Relaxed structures: RhPd2In6

Films of RhPd2In6 were cut with (0001) or (10-10) faces. Each has the bulk's composition, and bare surfaces. Indices refer to the conventional cell of the ordered crystal (P-3m1). On the cubic axes of the simpler crystal in which Rh and Pd aren't told apart, (0001) is of the type {111} and (10-10) is of the type {211}. The in-plane lattice was held at the bulk's, and all atoms relaxed.

The (0001) surface of RhPd2In6 (P-3m1), 10.8 Å film, relaxed in r2SCAN:
9
Lattice="4.5412 0 0 -2.2706 3.9328 0 0 0 21.9329" pbc="T T F"
In 2.271 1.311 6.586
Pd 0 2.622 7.345
In 0 0 8.272
In 0 2.622 10.108
Rh 0 0 10.966
In 2.271 1.311 11.825
In 0 0 13.661
Pd 2.271 1.311 14.588
In 0 2.622 15.347

The (0001) surface of RhPd2In6 (P-3m1), 10.8 Å film, relaxed in PBEsol:
9
Lattice="4.5121 0 0 -2.256 3.9076 0 0 0 21.9329" pbc="T T F"
In 2.256 1.303 6.604
Pd 0 2.605 7.36
In 0 0 8.285
In 0 2.605 10.109
Rh 0 0 10.966
In 2.256 1.303 11.823
In 0 0 13.648
Pd 2.256 1.303 14.573
In 0 2.605 15.329

The (10-10) surface of RhPd2In6 (P-3m1), 7.8 Å film, relaxed in r2SCAN:
18
Lattice="4.5412 0 0 0 10.849 0 0 0 19.5129" pbc="T T F"
In 0 6.25 6.505
In 0 0.828 6.586
Pd 0 3.603 6.682
In 2.271 8.259 7.603
Rh 2.271 0.073 7.774
In 2.271 2.782 7.779
Pd 0 7.279 9.036
In 0 10.009 9.144
In 0 4.464 9.259
In 2.271 6.385 10.254
In 2.271 0.84 10.369
Pd 2.271 3.57 10.477
In 0 8.067 11.734
Rh 0 10.776 11.739
In 0 2.59 11.909
Pd 2.271 7.246 12.831
In 2.271 10.021 12.927
In 2.271 4.6 13.008

The (10-10) surface of RhPd2In6 (P-3m1), 7.8 Å film, relaxed in PBEsol:
18
Lattice="4.5121 0 0 0 10.7974 0 0 0 19.5129" pbc="T T F"
In 0 6.205 6.528
In 0 0.827 6.603
Pd 0 3.574 6.692
In 2.256 8.21 7.614
Rh 2.256 0.064 7.788
In 2.256 2.767 7.796
Pd 0 7.246 9.038
In 0 9.959 9.145
In 0 4.446 9.258
In 2.256 6.351 10.255
In 2.256 0.839 10.368
Pd 2.256 3.552 10.475
In 0 8.03 11.717
Rh 0 10.733 11.725
In 0 2.587 11.899
Pd 2.256 7.223 12.821
In 2.256 9.971 12.91
In 2.256 4.592 12.985
